Relaxed structures: Li2HgSiSe3Te

The Li and Hg atoms of Li2HgSiSe3Te were arranged in different patterns on the sites that they share. All patterns used one cell of 16 atoms with 6 of these sites, and the atoms and the lattice relaxed.

Li2HgSiSe3Te (P1), P1 order with 67% unlike pairs, relaxed in PBEsol (VASP) (doubtful):
16
Lattice="4.5646 -3.2457 -4.19 4.6672 -3.2193 4.288 -5.038 -6.8717 -0.0834" pbc="T T T"
Li 4.684 -3.317 -2.272
Se 4.531 -5.801 -2.233
Hg 1.984 -6.629 -2.093
Se 1.942 -9.311 -1.84
Te 5.347 -9.153 -0.122
Te 3.251 -2.485 -0.13
Si 3.003 -10.045 0.049
Li -1.548 -6.571 0.019
Si 0.906 -3.377 0.042
Se 2.947 -12.331 0.124
Li 5.587 -6.368 0.11
Se 0.851 -5.663 0.117
Li 2.217 -6.74 1.925
Se 2.064 -9.224 1.964
Hg 4.555 -3.18 2.188
Se 4.512 -5.862 2.44

Li2HgSiSe3Te (P1), P1 order with 67% unlike pairs, relaxed in r2SCAN (GPAW):
16
Lattice="4.6147 -3.2708 -4.2476 4.6906 -3.2524 4.3229 -5.0734 -6.9268 -0.0614" pbc="T T T"
Se 4.588 -5.851 -2.296
Li 4.714 -3.337 -2.294
Hg 2.011 -6.682 -2.116
Se 1.974 -9.395 -1.847
Te 5.374 -9.247 -0.115
Te 3.258 -2.522 -0.122
Si 3.026 -10.129 0.045
Li -1.55 -6.635 0.029
Si 0.91 -3.404 0.038
Se 2.985 -12.414 0.118
Li 5.639 -6.433 0.097
Se 0.869 -5.689 0.111
Se 2.089 -9.305 1.959
Li 2.215 -6.791 1.961
Hg 4.586 -3.209 2.2
Se 4.549 -5.922 2.469

Li2HgSiSe3Te (P1), P1 order with 50% unlike pairs, relaxed in r2SCAN (GPAW):
16
Lattice="4.7246 -3.3298 -4.1892 4.7624 -3.3304 4.2353 -5.0133 -6.8442 -0.0225" pbc="T T T"
Li -0.155 -10.231 -2.395
Se 4.644 -5.87 -2.32
Li 2.283 -6.735 -1.995
Se 2.096 -9.265 -1.752
Li 5.727 -6.642 -0.061
Te 3.357 -2.659 -0.147
Si 3.253 -10.166 0.031
Te 5.6 -9.431 0.049
Se 1.089 -5.644 -0.002
Si 0.898 -3.362 0.033
Se 3.089 -12.45 0.133
Hg -1.376 -6.701 0.154
Se 2.196 -9.267 1.905
Li 2.232 -6.711 2.008
Se 4.672 -5.999 2.328
Hg 4.662 -3.314 2.26

Li2HgSiSe3Te (Cc), relaxed in r2SCAN (GPAW):
{"group": "Cc", "cell": {"a": 11.303, "b": 8.594, "c": 8.602, "beta": 91.23}, "sites": [["Hg", "4a", 0.2305, 0.002, 0.5021], ["Li", "4a", 0.2692, 0.4763, 0.5001], ["Li", "4a", 0.4856, 0.266, 0.2369], ["Se", "4a", 0.1083, 0.2658, 0.4845], ["Se", "4a", 0.378, 0.4647, 0.7552], ["Se", "4a", 0.3827, 0.0207, 0.7566], ["Si", "4a", 0.491, 0.2503, 0.7636], ["Te", "4a", 0.1133, 0.2766, 0.0233]]}
